PbSi2N4 (I-42d)

This crystal was built from GeSi2N4 (I-42d; itself made from Si3N4 by substitution) by replacing Ge by Pb.

We optimised the atoms and lattice with plane-wave PBE in our DFT code, keeping the symmetry. We then ran the hybrid HSE06@PBE (GPAW) on the result. For comparison we relaxed it with the machine-learned potential SevenNet-0.

Computing times, on virtual CPUs of a shared Intel Xeon (Granite Rapids) server
Method | k-points | One run
PBE (our DFT code) | 6×6×6 | 69 s on 1 CPU
r2SCAN (our DFT code) | 6×6×6 | 41 s on 1 CPU
HSE06@PBE (GPAW) | 3×3×3 | not given
SevenNet-0 | n/a | under 1 s on 1 CPU
One run is the wall time to compute the 14-atom cell from scratch, at fixed geometry with those k-points, plus any analysis of its bands, orbitals and charges, which differs between methods.

Spin-orbit coupling is left out of the properties listed below, though the crystal holds Pb.

The crystal is tetragonal (I-42d). Its primitive cell in extended XYZ format, in Å:
14
Lattice="3.4588 -3.4588 -3.5271 -3.4588 3.4588 -3.5271 3.4588 3.4588 3.5271" pbc="T T T"
N 0.346 1.689 -4.102
N 1.769 3.805 0.575
N 1.689 -0.346 -2.952
N -1.689 3.113 -2.338
N 0.346 1.769 -1.189
N 3.113 1.769 -0.575
N 1.689 3.805 -2.338
N -0.346 5.148 -1.189
Si 1.729 2.806 -0.882
Si -0.652 1.729 -2.645
Si 4.111 1.729 0.882
Si 1.729 0.652 -4.409
Pb 0 0 0
Pb 3.459 0 -1.764

Si has 4 N at 1.76 to 1.77 Å; Pb has 4 N at 2.16 Å.

Band gap (eV): PBE gives 0.80, HSE06@PBE gives 1.94
Formation energy (eV/atom): PBE gives −0.207, SevenNet-0 gives −0.287
Volume per atom (Å³): PBE gives 12.06, SevenNet-0 gives 12.21
Bulk modulus (GPa): PBE gives 169, SevenNet-0 gives 151
Harmonic-mean electron mass (m_e): PBE gives 0.266

In PBE the gap is indirect; the valence edge is mainly N p; the conduction edge is mainly N p, Pb s and N s. The tight-binding model GFN1-xTB disagrees on the harmonic-mean electron mass, giving 0.562 m_e.

At 0 K, PBE finds no imaginary vibration at the zone centre.